Monoclinic PbPTe3 from first principles

PbPTe3 was built from PbPSe3 (P21/c) by replacing Se by Te.

The geometry is from PBEsol (VASP, 450 eV cutoff) under symmetry constraints. Single-point runs followed with the hybrid r2SCANh (VASP) and mBJ (VASP). Values from the machine-learned potential PET-OMat-S follow a separate relaxation.

Computing times, on virtual CPUs of a shared server
Method | k-points | One run
PBEsol (VASP) | 4×3×2 | 5.3 min on 2 CPUs
mBJ (VASP) | 4×3×2 | 6.5 min on 6 CPUs
r2SCANh (VASP) | 2×2×1 | 6 min on 6 CPUs
PET-OMat-S | n/a | under 1 s on 1 CPU
One run is the wall time to compute the 20-atom cell from scratch, at fixed geometry with those k-points, plus any analysis of its bands, orbitals and charges, which differs between methods.

The r2SCANh k-mesh misses a band edge, which was reached by a step of 0.43 eV along the PBEsol bands. Spin-orbit coupling is left out of the properties listed below, though the crystal holds Pb and Te. The formation energy's elemental references include orthorhombic P.

Property | Method and value
Band gap (eV) | PBEsol gives 0.42, r2SCANh gives 1.14, mBJ gives 0.77
Formation energy (eV/atom) | PBEsol gives −0.080, PET-OMat-S gives −0.117
Volume per atom (Å³) | PBEsol gives 30.30, PET-OMat-S gives 33.21
Harmonic-mean electron mass (m_e) | PBEsol gives 0.318, mBJ gives 0.401
Harmonic-mean hole mass (m_e) | PBEsol gives 0.36, mBJ gives 0.44

In PBEsol the gap is indirect; the valence edge is mainly Te p.

At 0 K, PET-OMat-S finds almost no stiffness against one strain.

{"space_group": "P21/c (No. 14)", "abc_angstrom": [7.512, 7.962, 12.204], "angles": [90, 123.89, 90], "sites": [["P", "4e", 0.383, 0.1028, 0.4421], ["Te", "4e", 0.2303, 0.2675, 0.0614], ["Te", "4e", 0.3696, 0.8116, 0.0505], ["Te", "4e", 0.112, 0.9822, 0.2206], ["Pb", "4e", 0.7058, 0.0975, 0.2376]]}